Relaxed structures: NbAs2

In NbAs2, one As atom in 24 (8-fold site) was replaced by Li, Fe or Cu. All runs used one cell of 36 atoms, in which the atoms and the lattice relaxed.

Li substituting for As (8-fold site) in NbAs2 (C2/m), 1 in 24, relaxed in r2SCAN:
36
Lattice="-0.8604 5.1285 -6.7865 -0.8604 -5.1285 -6.7865 -9.4341 0 -0.0017" pbc="T T T"
Nb -10.541 0 -12.288
Li -7.829 0 -11.971
As -9.567 -1.691 -10.445
As -4.87 0 -10.432
As -9.567 1.691 -10.445
As -7.124 -1.7 -10.031
As -2.467 0 -10.008
As -7.124 1.7 -10.031
Nb -1.567 -1.701 -8.161
Nb -1.567 1.701 -8.161
Nb -6.319 -3.368 -8.15
Nb -6.296 0 -8.137
Nb -6.319 3.368 -8.15
As -4.262 -1.675 -7.558
As -4.262 1.675 -7.558
As -8.977 -3.449 -7.494
As -8.984 0 -7.524
As -8.977 3.449 -7.494
As -2.162 -3.381 -6.093
As -6.869 -1.769 -6.093
As -2.159 0 -6.101
As -6.869 1.769 -6.093
As -2.162 3.381 -6.093
Nb -4.762 -3.32 -5.49
Nb -9.566 -1.706 -5.474
Nb -4.855 0 -5.474
Nb -9.566 1.706 -5.474
Nb -4.762 3.32 -5.49
As -3.977 -1.69 -3.594
As -8.724 0 -3.595
As -3.977 1.69 -3.594
As -1.57 -1.703 -3.212
As -6.302 0 -3.19
As -1.57 1.703 -3.212
Nb -0.773 0 -1.353
As -3.544 0 -0.681

Li substituting for As (8-fold site) in NbAs2 (C2/m), 1 in 24, relaxed in PBEsol:
36
Lattice="-0.8714 5.0261 -6.7489 -0.8714 -5.0261 -6.7489 -9.3969 0 -0.0217" pbc="T T T"
Nb -10.532 0 -12.232
Li -7.846 0 -12.07
As -9.555 -1.65 -10.397
As -4.883 0 -10.358
As -9.555 1.65 -10.397
As -7.109 -1.664 -9.985
As -7.109 1.664 -9.985
As -2.48 0 -9.947
Nb -6.307 -3.316 -8.101
Nb -1.578 -1.667 -8.104
Nb -6.288 0 -8.085
Nb -1.578 1.667 -8.104
Nb -6.307 3.316 -8.101
As -8.946 -3.382 -7.488
As -4.252 -1.649 -7.539
As -8.952 0 -7.517
As -4.252 1.649 -7.539
As -8.946 3.382 -7.488
As -2.183 -3.319 -6.043
As -6.864 -1.739 -6.041
As -2.176 0 -6.046
As -6.864 1.739 -6.041
As -2.183 3.319 -6.043
Nb -4.758 -3.272 -5.465
Nb -9.54 -1.673 -5.464
Nb -4.848 0 -5.456
Nb -9.54 1.673 -5.464
Nb -4.758 3.272 -5.465
As -3.982 -1.656 -3.573
As -8.698 0 -3.591
As -3.982 1.656 -3.573
As -1.566 -1.673 -3.199
As -6.273 0 -3.194
As -1.566 1.673 -3.199
Nb -0.767 0 -1.342
As -3.49 0 -0.715

Li substituting for As (8-fold site) in NbAs2 (C2/m), 1 in 24, relaxed in r2SCAN+rVV10:
36
Lattice="-0.8617 5.1049 -6.7675 -0.8617 -5.1049 -6.7675 -9.4142 0 -0.0061" pbc="T T T"
Nb -10.52 0 -12.258
Li -7.82 0 -11.958
As -9.549 -1.682 -10.418
As -4.863 0 -10.401
As -9.549 1.682 -10.418
As -7.114 -1.691 -10.005
As -2.467 0 -9.982
As -7.114 1.691 -10.005
Nb -6.311 -3.356 -8.126
Nb -1.568 -1.693 -8.137
Nb -6.287 0 -8.114
Nb -1.568 1.693 -8.137
Nb -6.311 3.356 -8.126
As -8.96 -3.433 -7.482
As -4.254 -1.669 -7.544
As -8.966 0 -7.512
As -4.254 1.669 -7.544
As -8.96 3.433 -7.482
As -2.162 -3.366 -6.071
As -6.86 -1.761 -6.071
As -2.161 0 -6.078
As -6.86 1.761 -6.071
As -2.162 3.366 -6.071
Nb -4.755 -3.31 -5.476
Nb -9.548 -1.698 -5.463
Nb -4.847 0 -5.461
Nb -9.548 1.698 -5.463
Nb -4.755 3.31 -5.476
As -3.971 -1.683 -3.584
As -8.706 0 -3.588
As -3.971 1.683 -3.584
As -1.571 -1.696 -3.205
As -6.292 0 -3.186
As -1.571 1.696 -3.205
Nb -0.773 0 -1.349
As -3.528 0 -0.689

Li substituting for As (8-fold site) in NbAs2 (C2/m), 1 in 24, relaxed in HSE06:
36
Lattice="-0.8579 5.0843 -6.7326 -0.8579 -5.0843 -6.7326 -9.3899 0 -0.0038" pbc="T T T"
Nb -10.474 0 -12.208
Li -7.772 0 -11.864
As -9.526 -1.684 -10.357
As -4.855 0 -10.363
As -9.526 1.684 -10.357
As -7.096 -1.696 -9.946
As -2.457 0 -9.946
As -7.096 1.696 -9.946
Nb -6.289 -3.344 -8.07
Nb -1.566 -1.682 -8.095
Nb -6.27 0 -8.075
Nb -1.566 1.682 -8.095
Nb -6.289 3.344 -8.07
As -8.94 -3.409 -7.452
As -4.243 -1.658 -7.516
As -8.941 0 -7.483
As -4.243 1.658 -7.516
As -8.94 3.409 -7.452
As -2.156 -3.353 -6.031
As -6.847 -1.746 -6.034
As -2.156 0 -6.04
As -6.847 1.746 -6.034
As -2.156 3.353 -6.031
Nb -4.748 -3.28 -5.447
Nb -9.524 -1.688 -5.437
Nb -4.836 0 -5.431
Nb -9.524 1.688 -5.437
Nb -4.748 3.28 -5.447
As -3.964 -1.672 -3.562
As -8.679 0 -3.563
As -3.964 1.672 -3.562
As -1.566 -1.687 -3.194
As -6.266 0 -3.161
As -1.566 1.687 -3.194
Nb -0.771 0 -1.339
As -3.499 0 -0.688

Fe substituting for As (8-fold site) in NbAs2 (C2/m), 1 in 24, spin-polarized, relaxed in r2SCAN:
36
Lattice="-0.8419 5.1137 -6.8273 -0.8419 -5.1137 -6.8273 -9.3788 0 0.0166" pbc="T T T"
Fe -7.701 0 -12.979
Nb -10.388 0 -12.294
As -9.489 -1.692 -10.441
As -4.813 0 -10.421
As -9.489 1.692 -10.441
As -7.091 -1.671 -10.065
As -7.091 1.671 -10.065
As -2.408 0 -10.026
Nb -6.262 -3.382 -8.179
Nb -1.542 -1.706 -8.166
Nb -6.249 0 -8.153
Nb -1.542 1.706 -8.166
Nb -6.262 3.382 -8.179
As -8.886 -3.454 -7.489
As -4.23 -1.691 -7.544
As -8.921 0 -7.52
As -4.23 1.691 -7.544
As -8.886 3.454 -7.489
As -2.138 -3.396 -6.117
As -6.823 -1.744 -6.101
As -2.136 0 -6.112
As -6.823 1.744 -6.101
As -2.138 3.396 -6.117
Nb -4.778 -3.389 -5.476
Nb -9.502 -1.705 -5.465
Nb -4.813 0 -5.48
Nb -9.502 1.705 -5.465
Nb -4.778 3.389 -5.476
As -3.963 -1.7 -3.593
As -8.666 0 -3.583
As -3.963 1.7 -3.593
As -1.556 -1.703 -3.211
As -6.251 0 -3.216
As -1.556 1.703 -3.211
Nb -0.745 0 -1.337
As -3.512 0 -0.671

Fe substituting for As (8-fold site) in NbAs2 (C2/m), 1 in 24, spin-polarized, relaxed in PBEsol:
36
Lattice="-0.8471 5.0283 -6.7804 -0.8471 -5.0283 -6.7804 -9.3121 0 0.0011" pbc="T T T"
Fe -7.675 0 -12.933
Nb -10.291 0 -12.234
As -9.443 -1.671 -10.374
As -9.443 1.671 -10.374
As -4.799 0 -10.35
As -7.049 -1.645 -9.998
As -2.387 0 -9.969
As -7.049 1.645 -9.998
Nb -6.228 -3.339 -8.117
Nb -1.544 -1.68 -8.102
Nb -6.215 0 -8.095
Nb -1.544 1.68 -8.102
Nb -6.228 3.339 -8.117
As -8.825 -3.391 -7.473
As -4.202 -1.667 -7.513
As -8.857 0 -7.498
As -4.202 1.667 -7.513
As -8.825 3.391 -7.473
As -2.141 -3.347 -6.051
As -2.147 0 -6.051
As -2.141 3.347 -6.051
As -6.8 -1.716 -6.045
As -6.8 1.716 -6.045
Nb -4.775 -3.359 -5.459
Nb -4.792 0 -5.453
Nb -4.775 3.359 -5.459
Nb -9.448 -1.675 -5.446
Nb -9.448 1.675 -5.446
As -3.959 -1.683 -3.576
As -8.623 0 -3.567
As -3.959 1.683 -3.576
As -1.55 -1.676 -3.192
As -6.204 0 -3.208
As -1.55 1.676 -3.192
Nb -0.741 0 -1.318
As -3.455 0 -0.704

Fe substituting for As (8-fold site) in NbAs2 (C2/m), 1 in 24, spin-polarized, relaxed in r2SCAN+rVV10:
36
Lattice="-0.843 5.0916 -6.8081 -0.843 -5.0916 -6.8081 -9.3591 0 0.0126" pbc="T T T"
Fe -7.694 0 -12.938
Nb -10.368 0 -12.264
As -9.47 -1.686 -10.414
As -4.804 0 -10.392
As -9.47 1.686 -10.414
As -7.082 -1.663 -10.039
As -2.407 0 -10
As -7.082 1.663 -10.039
Nb -6.252 -3.369 -8.157
Nb -6.252 3.369 -8.157
Nb -1.543 -1.698 -8.143
Nb -6.24 0 -8.131
Nb -1.543 1.698 -8.143
As -8.87 -3.437 -7.478
As -4.222 -1.685 -7.529
As -8.903 0 -7.507
As -4.222 1.685 -7.529
As -8.87 3.437 -7.478
As -2.139 -3.382 -6.095
As -6.814 -1.737 -6.081
As -2.137 0 -6.089
As -6.814 1.737 -6.081
As -2.139 3.382 -6.095
Nb -4.771 -3.376 -5.463
Nb -9.483 -1.698 -5.454
Nb -4.806 0 -5.468
Nb -9.483 1.698 -5.454
Nb -4.771 3.376 -5.463
As -3.956 -1.693 -3.584
As -8.65 0 -3.577
As -3.956 1.693 -3.584
As -1.556 -1.697 -3.202
As -6.242 0 -3.21
As -1.556 1.697 -3.202
Nb -0.745 0 -1.332
As -3.498 0 -0.678

Fe substituting for As (8-fold site) in NbAs2 (C2/m), 1 in 24, spin-polarized, relaxed in HSE06:
36
Lattice="-0.8516 5.0613 -6.7864 -0.8516 -5.0613 -6.7864 -9.3578 0 0.0006" pbc="T T T"
Fe -7.72 0 -12.845
Nb -10.417 0 -12.242
As -9.489 -1.671 -10.393
As -4.82 0 -10.361
As -9.489 1.671 -10.393
As -7.088 -1.659 -10.015
As -2.425 0 -9.974
As -7.088 1.659 -10.015
Nb -6.259 -3.347 -8.135
Nb -1.552 -1.685 -8.12
Nb -6.247 0 -8.112
Nb -1.552 1.685 -8.12
Nb -6.259 3.347 -8.135
As -8.889 -3.411 -7.484
As -4.229 -1.671 -7.522
As -8.908 0 -7.505
As -4.229 1.671 -7.522
As -8.889 3.411 -7.484
As -2.15 -3.358 -6.072
As -6.821 -1.73 -6.061
As -2.144 0 -6.063
As -6.821 1.73 -6.061
As -2.15 3.358 -6.072
Nb -9.491 -1.688 -5.453
Nb -4.816 0 -5.457
Nb -9.491 1.688 -5.453
Nb -4.761 -3.337 -5.447
Nb -4.761 3.337 -5.447
As -3.957 -1.678 -3.567
As -8.654 0 -3.576
As -3.957 1.678 -3.567
As -1.554 -1.687 -3.202
As -6.24 0 -3.204
As -1.554 1.687 -3.202
Nb -0.743 0 -1.333
As -3.487 0 -0.684

Fe substituting for As (8-fold site) in NbAs2 (C2/m), 1 in 24, spin-polarized, relaxed in r2SCAN0:
36
Lattice="-0.8422 5.069 -6.7784 -0.8422 -5.069 -6.7784 -9.3301 0 0.0101" pbc="T T T"
Fe -7.688 0 -12.831
Nb -10.38 0 -12.21
As -9.448 -1.674 -10.37
As -9.448 1.674 -10.37
As -4.794 0 -10.345
As -7.062 -1.66 -10
As -2.413 0 -9.956
As -7.062 1.66 -10
Nb -6.232 -3.348 -8.128
Nb -1.538 -1.687 -8.111
Nb -6.22 0 -8.102
Nb -1.538 1.687 -8.111
Nb -6.232 3.348 -8.128
As -8.859 -3.417 -7.457
As -4.214 -1.674 -7.502
As -8.879 0 -7.479
As -4.214 1.674 -7.502
As -8.859 3.417 -7.457
As -2.133 -3.362 -6.073
As -6.79 -1.733 -6.059
As -2.124 0 -6.063
As -6.79 1.733 -6.059
As -2.133 3.362 -6.073
Nb -4.738 -3.336 -5.43
Nb -9.456 -1.692 -5.435
Nb -4.795 0 -5.445
Nb -9.456 1.692 -5.435
Nb -4.738 3.336 -5.43
As -3.935 -1.677 -3.559
As -8.62 0 -3.564
As -3.935 1.677 -3.559
As -1.547 -1.688 -3.196
As -6.221 0 -3.197
As -1.547 1.688 -3.196
Nb -0.738 0 -1.333
As -3.485 0 -0.668

Cu substituting for As (8-fold site) in NbAs2 (C2/m), 1 in 24, relaxed in r2SCAN:
36
Lattice="-0.8443 5.1534 -6.7773 -0.8443 -5.1534 -6.7773 -9.3737 0 0.0129" pbc="T T T"
Cu -7.634 0 -12.802
Nb -10.341 0 -12.239
As -9.486 -1.709 -10.378
As -4.815 0 -10.405
As -9.486 1.709 -10.378
As -7.083 -1.685 -9.997
As -2.411 0 -9.984
As -7.083 1.685 -9.997
Nb -6.277 -3.372 -8.107
Nb -1.555 -1.71 -8.12
Nb -6.25 0 -8.109
Nb -1.555 1.71 -8.12
Nb -6.277 3.372 -8.107
As -8.91 -3.444 -7.452
As -4.229 -1.685 -7.512
As -8.923 0 -7.475
As -4.229 1.685 -7.512
As -8.91 3.444 -7.452
As -6.824 -1.749 -6.056
As -2.144 0 -6.064
As -6.824 1.749 -6.056
As -2.124 -3.408 -6.045
As -2.124 3.408 -6.045
Nb -4.761 -3.356 -5.452
Nb -4.761 3.356 -5.452
Nb -9.501 -1.708 -5.423
Nb -4.823 0 -5.434
Nb -9.501 1.708 -5.423
As -3.963 -1.71 -3.57
As -3.963 1.71 -3.57
As -8.67 0 -3.544
As -1.562 -1.71 -3.174
As -1.562 1.71 -3.174
As -6.259 0 -3.149
Nb -0.764 0 -1.306
As -3.535 0 -0.671

Cu substituting for As (8-fold site) in NbAs2 (C2/m), 1 in 24, relaxed in PBEsol:
36
Lattice="-0.8696 5.0425 -6.7459 -0.8696 -5.0425 -6.7459 -9.3393 0 -0.0263" pbc="T T T"
Cu -7.677 0 -12.664
Nb -10.361 0 -12.244
As -9.493 -1.663 -10.372
As -9.493 1.663 -10.372
As -4.839 0 -10.338
As -7.083 -1.65 -9.965
As -2.429 0 -9.951
As -7.083 1.65 -9.965
Nb -6.292 -3.324 -8.077
Nb -1.583 -1.672 -8.082
Nb -6.256 0 -8.072
Nb -1.583 1.672 -8.082
Nb -6.292 3.324 -8.077
As -8.909 -3.363 -7.495
As -4.237 -1.659 -7.508
As -8.909 0 -7.495
As -4.237 1.659 -7.508
As -8.909 3.363 -7.495
As -2.156 -3.34 -6.012
As -6.834 -1.725 -6.025
As -2.177 0 -6.023
As -6.834 1.725 -6.025
As -2.156 3.34 -6.012
Nb -4.764 -3.32 -5.448
Nb -9.492 -1.675 -5.445
Nb -4.829 0 -5.431
Nb -9.492 1.675 -5.445
Nb -4.764 3.32 -5.448
As -3.978 -1.679 -3.559
As -8.661 0 -3.572
As -3.978 1.679 -3.559
As -1.57 -1.681 -3.175
As -6.249 0 -3.17
As -1.57 1.681 -3.175
Nb -0.766 0 -1.313
As -3.481 0 -0.728

Cu substituting for As (8-fold site) in NbAs2 (C2/m), 1 in 24, relaxed in r2SCAN+rVV10:
36
Lattice="-0.8461 5.1318 -6.7574 -0.8461 -5.1318 -6.7574 -9.3532 0 0.0078" pbc="T T T"
Cu -7.628 0 -12.756
Nb -10.325 0 -12.21
As -9.469 -1.701 -10.352
As -4.81 0 -10.375
As -9.469 1.701 -10.352
As -7.074 -1.678 -9.971
As -2.411 0 -9.955
As -7.074 1.678 -9.971
Nb -6.268 -3.361 -8.084
Nb -1.557 -1.703 -8.096
Nb -6.242 0 -8.087
Nb -1.557 1.703 -8.096
Nb -6.268 3.361 -8.084
As -4.222 -1.679 -7.498
As -8.906 0 -7.463
As -4.222 1.679 -7.498
As -8.892 -3.43 -7.441
As -8.892 3.43 -7.441
As -2.125 -3.394 -6.022
As -6.814 -1.742 -6.036
As -2.146 0 -6.041
As -6.814 1.742 -6.036
As -2.125 3.394 -6.022
Nb -4.754 -3.346 -5.44
Nb -9.483 -1.7 -5.413
Nb -4.815 0 -5.421
Nb -9.483 1.7 -5.413
Nb -4.754 3.346 -5.44
As -3.956 -1.703 -3.56
As -3.956 1.703 -3.56
As -8.652 0 -3.537
As -1.562 -1.703 -3.166
As -1.562 1.703 -3.166
As -6.248 0 -3.145
Nb -0.763 0 -1.301
As -3.52 0 -0.679

Cu substituting for As (8-fold site) in NbAs2 (C2/m), 1 in 24, relaxed in HSE06:
36
Lattice="-0.85 5.083 -6.741 -0.85 -5.083 -6.741 -9.3568 0 0.003" pbc="T T T"
Cu -7.65 0 -12.647
Nb -10.365 0 -12.191
As -9.485 -1.681 -10.33
As -4.824 0 -10.34
As -9.485 1.681 -10.33
As -7.078 -1.666 -9.949
As -2.425 0 -9.94
As -7.078 1.666 -9.949
Nb -6.269 -3.334 -8.066
Nb -1.562 -1.684 -8.076
Nb -6.246 0 -8.066
Nb -1.562 1.684 -8.076
Nb -6.269 3.334 -8.066
As -4.227 -1.664 -7.491
As -8.91 0 -7.46
As -4.227 1.664 -7.491
As -8.901 -3.397 -7.436
As -8.901 3.397 -7.436
As -2.137 -3.362 -6.009
As -6.822 -1.733 -6.019
As -2.15 0 -6.021
As -6.822 1.733 -6.019
As -2.137 3.362 -6.009
Nb -4.753 -3.313 -5.427
Nb -9.489 -1.685 -5.41
Nb -4.817 0 -5.411
Nb -9.489 1.685 -5.41
Nb -4.753 3.313 -5.427
As -3.958 -1.687 -3.547
As -8.652 0 -3.535
As -3.958 1.687 -3.547
As -1.56 -1.69 -3.172
As -1.56 1.69 -3.172
As -6.246 0 -3.145
Nb -0.761 0 -1.309
As -3.493 0 -0.696
